Relaxed structures: K2Sn2CS

In K2Sn2CS, every Sn atom was replaced by Ge or Pb. Each began in the structure of K2Sn2CS, and the atoms and the lattice relaxed within its symmetry.

K2Ge2CS (P3m1), held on the lattice of K2Sn2CS, relaxed in PBE (GPAW):
{"group": "P3m1", "cell": {"a": 3.743, "c": 12.698}, "sites": [["C", "1a", 0, 0, 0.2064], ["Ge", "1b", "1/3", "2/3", 0.254], ["Ge", "1b", "1/3", "2/3", 0.763], ["K", "1a", 0, 0, 0.4647], ["K", "1c", "2/3", "1/3", 0.0404], ["S", "1c", "2/3", "1/3", 0.6616]]}
